Mg2AlAsN4 (Pmn21)

This crystal was derived from Mg2AlPN4 (Pmn21) by replacing P by As.

Method
Structure relaxed by HSE06 in the program VASP. Also run on that structure: LAK (VASP). Relaxed separately: r2SCAN (VASP) and the machine-learned potential PET-MAD-S 1.6.

Computing times, on virtual CPUs of a shared AMD EPYC server
Method | k-points | One run
HSE06 (VASP) | 3×3×3 | 8.6 min on 16 CPUs
r2SCAN (VASP) | 4×5×5 | 4.4 min on 2 CPUs
LAK (VASP) | 4×5×5 | 10 min on 1 CPU
HSE12s (VASP) | 3×3×3 | 4.1 min on 12 CPUs
HSE06+BSE (VASP) | 4×4×5 | 23 min on 16 CPUs
PET-MAD-S 1.6 | n/a | under 1 s on 1 CPU
One run is the wall time to compute the 16-atom cell from scratch, at fixed geometry with those k-points, plus any analysis of its bands, orbitals and charges, which differs between methods. Semilocal runs correct the energies, forces and stresses of HSE06 (VASP) for a coarse k-mesh, and a single run's time leaves them out. The time of a method with +BSE in its name includes its semilocal bands and screening, but not the run whose gap it borrows.

The HSE06 k-mesh is coarse, which can put its gap about 0.05 eV off.

Structure
The crystal is orthorhombic (Pmn21). Its primitive cell in POSCAR format:
Mg2AlAsN4
1.0
6.2563 0 0
0 5.7182 0
0 0 5.1299
N Mg Al As
8 4 2 2
Direct
0 0.6271 0.873
0.5 0.3729 0.373
0 0.3543 0.3582
0.5 0.6457 0.8582
0.2413 0.1856 0.9109
0.2587 0.8144 0.4109
0.7587 0.1856 0.9109
0.7413 0.8144 0.4109
0.2485 0.8307 0.0006
0.2515 0.1693 0.5006
0.7515 0.8307 0.0006
0.7485 0.1693 0.5006
0 0.6518 0.5072
0.5 0.3482 0.0072
0 0.3402 0.0102
0.5 0.6598 0.5102

Mg has 4 N at 2.03 to 2.11 Å; Al has 4 N at 1.87 to 1.93 Å; As has 4 N at 1.79 to 1.82 Å.

Properties
Property | Method and value
Band gap (eV) | HSE06 gives 4.03, r2SCAN gives 3.11, LAK gives 3.53
Formation energy (eV/atom) | HSE06 gives −0.816, r2SCAN gives −0.936, PET-MAD-S 1.6 gives −0.917
Volume per atom (Å³) | HSE06 gives 11.47, r2SCAN gives 11.50, PET-MAD-S 1.6 gives 11.53
Bulk modulus (GPa) | PET-MAD-S 1.6 gives 155
Harmonic-mean electron mass (m_e) | r2SCAN gives 0.301

In HSE06 the gap is nearly direct. Excitons were added by the Bethe-Salpeter equation (HSE06+BSE, in VASP), on r2SCAN bands moved rigidly to the gap of HSE06. The equation's k-mesh and limited bands can put its refractive index 5% off, or 10% near the absorption edge. HSE06's gap is often 1 to 3 eV too narrow in a wide-gap crystal, and about 1 eV in a thin film, which puts the excitons too low by as much, and an index up to 15% too high. In HSE06+BSE, the mean refractive index at 589 nm is 2.19.

Stability
At 0 K, PET-MAD-S 1.6 finds no imaginary vibration in a supercell of 32 atoms.